Computed properties of Hf3TaPt8 (Immm)

Hf3TaPt8 was built from NbPt2 (Immm) by replacing Nb by Hf, then replacing 25% of the Hf by Ta in an ordered pattern.

We optimised the atoms and lattice with plane-wave r2SCAN, keeping the symmetry. For comparison we relaxed it with PBEsol and the machine-learned potential MACE-MPA-0.

Computing times, on virtual CPUs of a shared AMD EPYC server
Method | k-points | One run
r2SCAN | 7×7×7 | 88 s on 2 CPUs
PBEsol | 7×7×7 | 99 s on 1 CPU
MACE-MPA-0 | n/a | under 1 s on 1 CPU
One run is the wall time to compute the 12-atom cell from scratch, at fixed geometry with those k-points, plus any analysis of its bands, orbitals and charges, which differs between methods.

The density of states is a broadened average over interpolated bands, and can be 20% or more from the value at the Fermi level itself.

Property | Method and value
Formation energy (eV/atom) | r2SCAN gives −1.045, PBEsol gives −0.957, MACE-MPA-0 gives −0.988
Volume per atom (Å³) | r2SCAN gives 16.91, PBEsol gives 16.62, MACE-MPA-0 gives 17.23
Bulk modulus (GPa) | PBEsol gives 228, MACE-MPA-0 gives 188
Density of states within 0.4 eV of E_F (states/eV per atom) | r2SCAN gives 0.45, PBEsol gives 0.55
Shear modulus (GPa) | PBEsol gives 67, MACE-MPA-0 gives 57
Debye temperature from elasticity (K) | PBEsol gives 247, MACE-MPA-0 gives 230

It has no band gap in r2SCAN.

At 0 K, r2SCAN finds it unstable, with imaginary vibration at the zone centre (down to 28i cm⁻¹).

The crystal is orthorhombic (Immm). Its primitive cell in extended XYZ format, in Å:
12
Lattice="-3.4245 -3.4245 0 -5.1458 1.7213 -4.3134 5.1458 -1.7213 -4.3134" pbc="T T T"
Ta 0 0 0
Hf 1.709 -1.709 -4.313
Hf -1.712 -1.712 -4.313
Hf -5.134 -1.715 -4.313
Pt 0.054 -3.478 -5.686
Pt 0 0 -5.703
Pt -3.478 0.054 -5.686
Pt -1.712 -1.712 -1.381
Pt 0 0 -2.924
Pt -3.478 0.054 -2.941
Pt -1.712 -1.712 -7.246
Pt 0.054 -3.478 -2.941